Relaxed structures: Sn2BiSbSe5

Films of Sn2BiSbSe5 with (010) faces were cut to different thicknesses. Each has the bulk's composition, and bare surfaces. Indices refer to the conventional cell of the ordered crystal (Cm). The in-plane lattice was held at the bulk's, and all atoms relaxed.

The (010) surface of Sn2BiSbSe5 (Cm), 5.8 Å film, relaxed in r2SCAN:
18
Lattice="9.4765 0.0118 0 -0.0091 9.4164 0 0 0 15.9183" pbc="T T F"
Se 8.612 2.828 6.347
Sn 9.372 0.116 6.446
Sn 5.626 2.1 6.554
Bi 1.717 3.74 6.637
Se 6.693 8.336 6.615
Se 2.922 0.903 6.651
Sb 7.635 5.681 6.71
Se 0.89 6.471 6.681
Se 4.831 4.726 6.787
Se 0.097 0.012 9.131
Sb 2.901 0.967 9.208
Se 5.633 1.769 9.237
Se 1.959 3.622 9.304
Se 7.656 5.617 9.267
Bi 6.451 8.454 9.281
Sn 0.883 6.802 9.364
Sn 4.629 4.818 9.473
Se 3.869 7.53 9.571

The (010) surface of Sn2BiSbSe5 (Cm), 5.8 Å film, relaxed in PBEsol:
18
Lattice="9.3065 0.0016 0 -0.0189 9.266 0 0 0 15.9183" pbc="T T F"
Se 8.4 2.836 6.329
Sn 9.193 0.057 6.55
Sn 5.586 2.002 6.587
Se 0.874 6.443 6.618
Se 6.496 8.26 6.585
Se 2.835 0.867 6.661
Bi 1.782 3.66 6.687
Se 4.684 4.66 6.69
Sb 7.544 5.505 6.685
Se 0.04 0.026 9.228
Sb 2.9 0.871 9.233
Bi 6.426 8.294 9.231
Se 5.536 1.811 9.3
Se 1.853 3.627 9.333
Se 7.478 5.501 9.258
Sn 0.923 6.634 9.331
Sn 4.53 4.689 9.368
Se 3.737 7.469 9.589

The (010) surface of Sn2BiSbSe5 (Cm), 8.8 Å film, relaxed in r2SCAN:
27
Lattice="9.4765 0.0118 0 -0.0091 9.4164 0 0 0 18.8365" pbc="T T F"
Sn 9.345 0.251 6.526
Sn 5.848 2.06 6.54
Se 8.452 2.817 6.507
Se 4.645 4.565 6.543
Se 2.741 0.943 6.641
Bi 2.084 3.577 6.565
Sb 7.845 5.918 6.626
Se 0.825 6.501 6.603
Se 6.71 8.332 6.555
Sb 2.906 0.876 9.418
Se 5.561 1.807 9.418
Se 1.863 3.661 9.418
Sn 4.582 4.835 9.418
Se 7.601 5.633 9.418
Sn 0.978 6.747 9.418
Se 3.716 7.564 9.418
Bi 6.502 8.395 9.418
Se 9.438 9.374 9.418
Se 2.741 0.943 12.196
Sb 7.845 5.918 12.21
Se 0.825 6.501 12.234
Sn 9.345 0.251 12.31
Sn 5.848 2.06 12.297
Se 8.452 2.817 12.33
Bi 2.084 3.577 12.272
Se 4.645 4.565 12.293
Se 6.71 8.332 12.281

The (010) surface of Sn2BiSbSe5 (Cm), 8.8 Å film, relaxed in PBEsol:
27
Lattice="9.3065 0.0016 0 -0.0189 9.266 0 0 0 18.8365" pbc="T T F"
Se 8.391 2.808 6.333
Sn 9.177 0.159 6.566
Se 2.798 0.935 6.645
Sn 5.626 2.009 6.571
Bi 1.929 3.554 6.568
Se 4.631 4.559 6.583
Sb 7.622 5.682 6.638
Se 0.794 6.398 6.619
Se 6.586 8.246 6.562
Se 0.009 0.004 9.418
Sb 2.859 0.865 9.418
Se 5.542 1.833 9.418
Se 1.755 3.617 9.418
Sn 4.499 4.716 9.418
Se 7.463 5.48 9.418
Sn 0.938 6.588 9.418
Se 3.65 7.449 9.418
Bi 6.391 8.255 9.418
Se 2.798 0.935 12.192
Sb 7.622 5.682 12.199
Se 0.794 6.398 12.217
Sn 9.177 0.159 12.27
Sn 5.626 2.009 12.266
Bi 1.929 3.554 12.268
Se 4.631 4.559 12.254
Se 6.586 8.246 12.275
Se 8.391 2.808 12.504

The (010) surface of Sn2BiSbSe5 (Cm), 11.7 Å film, relaxed in r2SCAN:
36
Lattice="9.4765 0.0118 0 -0.0091 9.4164 0 0 0 21.7548" pbc="T T F"
Se 8.605 2.811 6.224
Sn 9.371 0.119 6.267
Sn 5.612 2.116 6.376
Se 0.866 6.461 6.432
Se 6.707 8.335 6.441
Se 2.918 0.914 6.474
Bi 1.694 3.74 6.497
Se 4.805 4.714 6.533
Sb 7.635 5.729 6.531
Sb 2.92 0.913 9.041
Se 0.09 9.407 8.97
Se 5.626 1.783 9.088
Se 7.661 5.636 9.115
Bi 6.458 8.453 9.148
Se 1.984 3.628 9.192
Sn 4.643 4.828 9.242
Sn 0.916 6.779 9.157
Se 3.854 7.542 9.337
Se 8.597 2.84 12.417
Sn 9.386 0.126 12.513
Se 2.927 0.922 12.64
Sn 5.659 2.077 12.598
Bi 1.724 3.739 12.607
Se 6.718 8.342 12.563
Sb 7.654 5.628 12.714
Se 0.883 6.485 12.667
Se 4.833 4.704 12.785
Se 0.071 0 15.222
Sb 2.902 1.015 15.223
Se 5.609 1.759 15.323
Se 1.973 3.621 15.314
Se 7.652 5.628 15.281
Bi 6.428 8.454 15.257
Sn 0.869 6.818 15.379
Sn 4.628 4.821 15.487
Se 3.862 7.513 15.53

The (010) surface of Sn2BiSbSe5 (Cm), 11.7 Å film, relaxed in PBEsol:
36
Lattice="9.3065 0.0016 0 -0.0189 9.266 0 0 0 21.7548" pbc="T T F"
Se 8.402 2.821 6.333
Sn 9.19 0.059 6.51
Sn 5.582 2.015 6.535
Se 4.665 4.618 6.538
Se 0.829 6.433 6.473
Se 6.528 8.244 6.517
Se 2.822 0.904 6.606
Bi 1.792 3.67 6.636
Sb 7.564 5.538 6.64
Se 0.035 0.01 9.235
Sb 2.895 0.855 9.21
Bi 6.422 8.288 9.213
Se 5.523 1.827 9.299
Se 1.869 3.626 9.331
Sn 4.553 4.711 9.279
Se 7.483 5.522 9.268
Sn 0.946 6.616 9.271
Se 3.72 7.458 9.406
Se 8.382 2.826 12.349
Se 6.513 8.26 12.424
Sn 9.215 0.079 12.476
Se 2.839 0.888 12.487
Sn 5.609 1.984 12.483
Bi 1.778 3.654 12.542
Se 4.679 4.644 12.52
Sb 7.539 5.488 12.545
Se 0.86 6.459 12.456
Sb 2.92 0.904 15.115
Se 7.466 5.538 15.148
Bi 6.436 8.304 15.119
Se 1.884 3.61 15.238
Sn 4.527 4.692 15.244
Sn 0.919 6.647 15.219
Se 0.002 9.25 15.217
Se 5.492 1.801 15.281
Se 3.739 7.454 15.422
